Relaxed structures: RuAl2

In RuAl2, one Ru atom in 9 was replaced by Na, Si or Ta. All runs used one cell of 27 atoms, in which the atoms and the lattice relaxed.

RuAl2 (I4/mmm), relaxed in r2SCAN0 (our DFT code):
{"group": "I4/mmm", "cell": {"a": 3.099, "c": 8.403}, "sites": [["Al", "4e", 0, 0, 0.342], ["Ru", "2a", 0, 0, 0]]}

Na substituting for Ru in RuAl2 (I4/mmm), 1 in 9, relaxed in r2SCAN (our DFT code):
{"group": "I4/mmm", "cell": {"a": 9.427, "c": 8.537}, "sites": [["Al", "4e", 0, 0, 0.3473], ["Al", "16m", 0.17, 0.17, 0.1601], ["Al", "16n", 0, 0.3335, 0.3416], ["Na", "2a", 0, 0, 0], ["Ru", "8h", 0.1668, 0.1668, 0.5], ["Ru", "8i", 0, 0.3337, 0]]}

Na substituting for Ru in RuAl2 (I4/mmm), 1 in 9, relaxed in PBEsol (our DFT code):
{"group": "I4/mmm", "cell": {"a": 9.431, "c": 8.51}, "sites": [["Al", "4e", 0, 0, 0.3471], ["Al", "16m", 0.17, 0.17, 0.1602], ["Al", "16n", 0, 0.3336, 0.3416], ["Na", "2a", 0, 0, 0], ["Ru", "8h", 0.1668, 0.1668, 0.5], ["Ru", "8i", 0, 0.3339, 0]]}

Na substituting for Ru in RuAl2 (I4/mmm), 1 in 9, relaxed in SOGGA (VASP):
{"group": "I4/mmm", "cell": {"a": 9.408, "c": 8.506}, "sites": [["Al", "4e", 0, 0, 0.3472], ["Al", "16m", 0.1699, 0.1699, 0.1603], ["Al", "16n", 0, 0.3335, 0.3414], ["Na", "2a", 0, 0, 0], ["Ru", "8h", 0.1668, 0.1668, 0.5], ["Ru", "8i", 0, 0.3341, 0]]}

Na substituting for Ru in RuAl2 (I4/mmm), 1 in 9, relaxed in r2SCAN+rVV10 (our DFT code):
{"group": "I4/mmm", "cell": {"a": 9.41, "c": 8.523}, "sites": [["Al", "4e", 0, 0, 0.3473], ["Al", "16m", 0.1699, 0.1699, 0.1602], ["Al", "16n", 0, 0.3335, 0.3415], ["Na", "2a", 0, 0, 0], ["Ru", "8h", 0.1668, 0.1668, 0.5], ["Ru", "8i", 0, 0.3337, 0]]}

Na substituting for Ru in RuAl2 (I4/mmm), 1 in 9, relaxed in HSE06 (our DFT code):
{"group": "I4/mmm", "cell": {"a": 9.405, "c": 8.523}, "sites": [["Al", "4e", 0, 0, 0.3486], ["Al", "16m", 0.1702, 0.1702, 0.1592], ["Al", "16n", 0, 0.3337, 0.3424], ["Na", "2a", 0, 0, 0], ["Ru", "8h", 0.1668, 0.1668, 0.5], ["Ru", "8i", 0, 0.3341, 0]]}

Si substituting for Ru in RuAl2 (I4/mmm), 1 in 9, relaxed in r2SCAN (our DFT code):
{"group": "Fmm2", "cell": {"a": 8.399, "b": 13.304, "c": 13.429}, "sites": [["Al", "8d", 0.1514, 0, 0.8474], ["Al", "8d", 0.1528, 0, 0.507], ["Al", "8d", 0.1762, 0, 0.187], ["Al", "16e", 0.1581, 0.1682, 0.6599], ["Al", "16e", 0.1603, 0.1687, 0.9915], ["Al", "16e", 0.1615, 0.1658, 0.327], ["Ru", "4a", 0, 0, 0.337], ["Ru", "4a", 0, 0, 0.6716], ["Ru", "8c", 0, 0.1576, 0.1562], ["Ru", "8c", 0, 0.1684, 0.4956], ["Ru", "8c", 0, 0.17, 0.826], ["Si", "4a", 0, 0, 0.0331]]}

Si substituting for Ru in RuAl2 (I4/mmm), 1 in 9, relaxed in PBEsol (our DFT code):
{"group": "Fmm2", "cell": {"a": 8.368, "b": 13.322, "c": 13.441}, "sites": [["Al", "8d", 0.1518, 0, 0.8469], ["Al", "8d", 0.1529, 0, 0.507], ["Al", "8d", 0.176, 0, 0.1872], ["Al", "16e", 0.1582, 0.1682, 0.6599], ["Al", "16e", 0.1605, 0.169, 0.9915], ["Al", "16e", 0.1615, 0.1659, 0.327], ["Ru", "4a", 0, 0, 0.3373], ["Ru", "4a", 0, 0, 0.6719], ["Ru", "8c", 0, 0.1579, 0.1563], ["Ru", "8c", 0, 0.1682, 0.4954], ["Ru", "8c", 0, 0.1698, 0.826], ["Si", "4a", 0, 0, 0.0332]]}

Si substituting for Ru in RuAl2 (I4/mmm), 1 in 9, relaxed in SOGGA (VASP):
{"group": "Fmm2", "cell": {"a": 8.371, "b": 13.281, "c": 13.401}, "sites": [["Al", "8d", 0.1518, 0, 0.847], ["Al", "8d", 0.153, 0, 0.507], ["Al", "8d", 0.1761, 0, 0.1868], ["Al", "16e", 0.1582, 0.1682, 0.6599], ["Al", "16e", 0.1606, 0.1688, 0.9916], ["Al", "16e", 0.1615, 0.1658, 0.327], ["Ru", "4a", 0, 0, 0.3372], ["Ru", "4a", 0, 0, 0.672], ["Ru", "8c", 0, 0.158, 0.1565], ["Ru", "8c", 0, 0.1683, 0.4954], ["Ru", "8c", 0, 0.1699, 0.8261], ["Si", "4a", 0, 0, 0.0328]]}

Si substituting for Ru in RuAl2 (I4/mmm), 1 in 9, relaxed in r2SCAN+rVV10 (our DFT code):
{"group": "Fmm2", "cell": {"a": 8.388, "b": 13.279, "c": 13.404}, "sites": [["Al", "8d", 0.1515, 0, 0.8474], ["Al", "8d", 0.1529, 0, 0.507], ["Al", "8d", 0.1763, 0, 0.1869], ["Al", "16e", 0.1582, 0.1683, 0.6599], ["Al", "16e", 0.1604, 0.1687, 0.9915], ["Al", "16e", 0.1616, 0.1658, 0.327], ["Ru", "4a", 0, 0, 0.3369], ["Ru", "4a", 0, 0, 0.6716], ["Ru", "8c", 0, 0.1577, 0.1563], ["Ru", "8c", 0, 0.1684, 0.4956], ["Ru", "8c", 0, 0.17, 0.826], ["Si", "4a", 0, 0, 0.0329]]}

Si substituting for Ru in RuAl2 (I4/mmm), 1 in 9, relaxed in HSE06 (our DFT code):
{"group": "Fmm2", "cell": {"a": 8.387, "b": 13.272, "c": 13.4}, "sites": [["Al", "8d", 0.1503, 0, 0.8469], ["Al", "8d", 0.1516, 0, 0.5064], ["Al", "8d", 0.1759, 0, 0.1875], ["Al", "16e", 0.1573, 0.1681, 0.6602], ["Al", "16e", 0.1598, 0.1692, 0.9914], ["Al", "16e", 0.1607, 0.166, 0.3271], ["Ru", "4a", 0, 0, 0.3366], ["Ru", "4a", 0, 0, 0.6713], ["Ru", "8c", 0, 0.1573, 0.1561], ["Ru", "8c", 0, 0.1685, 0.4958], ["Ru", "8c", 0, 0.1702, 0.826], ["Si", "4a", 0, 0, 0.0332]]}

Ta substituting for Ru in RuAl2 (I4/mmm), 1 in 9, spin-polarized, relaxed in r2SCAN (our DFT code):
{"group": "I4/mmm", "cell": {"a": 9.443, "c": 8.509}, "sites": [["Al", "4e", 0, 0, 0.3406], ["Al", "16m", 0.1707, 0.1707, 0.1615], ["Al", "16n", 0, 0.3343, 0.3426], ["Ru", "8h", 0.1668, 0.1668, 0.5], ["Ru", "8i", 0, 0.3339, 0], ["Ta", "2a", 0, 0, 0]]}

Ta substituting for Ru in RuAl2 (I4/mmm), 1 in 9, spin-polarized, relaxed in PBEsol (our DFT code) (doubtful):
{"group": "I4/mmm", "cell": {"a": 9.462, "c": 8.443}, "sites": [["Al", "4e", 0, 0, 0.339], ["Al", "16m", 0.1712, 0.1712, 0.1594], ["Al", "16n", 0, 0.3336, 0.3422], ["Ru", "8h", 0.1664, 0.1664, 0.5], ["Ru", "8i", 0, 0.3365, 0], ["Ta", "2a", 0, 0, 0]]}

Ta substituting for Ru in RuAl2 (I4/mmm), 1 in 9, spin-polarized, relaxed in SOGGA (VASP) (doubtful):
{"group": "I4/mmm", "cell": {"a": 9.43, "c": 8.455}, "sites": [["Al", "4e", 0, 0, 0.3392], ["Al", "16m", 0.1709, 0.1709, 0.1604], ["Al", "16n", 0, 0.3339, 0.3422], ["Ru", "8h", 0.1666, 0.1666, 0.5], ["Ru", "8i", 0, 0.3355, 0], ["Ta", "2a", 0, 0, 0]]}

Ta substituting for Ru in RuAl2 (I4/mmm), 1 in 9, spin-polarized, relaxed in r2SCAN+rVV10 (our DFT code):
{"group": "I4/mmm", "cell": {"a": 9.426, "c": 8.494}, "sites": [["Al", "4e", 0, 0, 0.3405], ["Al", "16m", 0.1706, 0.1706, 0.1616], ["Al", "16n", 0, 0.3342, 0.3425], ["Ru", "8h", 0.1669, 0.1669, 0.5], ["Ru", "8i", 0, 0.3339, 0], ["Ta", "2a", 0, 0, 0]]}
